KNaCu2Br4 (I222)

This crystal was modelled from KLiCu2Br4 (I222) by replacing Li by Na.

Method
We optimised the atoms and lattice with plane-wave r2SCAN in our DFT code, keeping the symmetry. We then ran G0W0@r2SCAN (VASP) on the result.

Computing times, on virtual CPUs of a shared AMD EPYC server
Method | k-points | One run
r2SCAN (our DFT code) | 5×5×5 | 78 s on 1 CPU
HSE06 (VASP) | 3×3×3 | not given
G0W0@r2SCAN (VASP) | 2×2×2 | not given
evGW0@r2SCAN (VASP) | 2×2×2 | not given
One run is the wall time to compute the 8-atom cell from scratch, at fixed geometry with those k-points, plus any analysis of its bands, orbitals and charges, which differs between methods. Semilocal runs correct the energies, forces and stresses of HSE06 (VASP) for a coarse k-mesh, and a single run's time leaves them out.

The G0W0@r2SCAN gap is rough, as its basis and k-mesh aren't fully converged. The formation energy's elemental references include the Br2 molecule.

Properties
Band gap (eV): r2SCAN gives 2.32, G0W0@r2SCAN gives 3.73
Formation energy (eV/atom): r2SCAN gives −1.178
Volume per atom (Å³): r2SCAN gives 29.41
Mean static permittivity: r2SCAN gives 6.3

In r2SCAN the gap is indirect; the valence edge is mainly Cu d and Br p. The self-consistent evGW0@r2SCAN in the program VASP gives a band gap of 4.03 eV. r2SCAN+D4 in our DFT code has no result, as its dispersion term jumps near this geometry.

Stability
At 0 K, r2SCAN finds no imaginary vibration at the zone centre, though the machine-learned potential PET-OMat-S finds a vibration that is very soft or unstable.

Structure
The crystal is orthorhombic (I222). Its primitive cell in JSON:
{"lattice_angstrom": [[-3.6124, 3.9395, 4.1331], [3.6124, -3.9395, 4.1331], [3.6124, 3.9395, -4.1331]], "species": ["Na", "K", "Cu", "Cu", "Br", "Br", "Br", "Br"], "fractional": [[0.5, 0.5, 0.0], [0.0, 0.0, 0.0], [0.6543, 0.1543, 0.5], [0.3457, 0.8457, 0.5], [0.4965, 0.5737, 0.4485], [0.1252, 0.0479, 0.5515], [0.5035, 0.9521, 0.0773], [0.8748, 0.4263, 0.9227]]}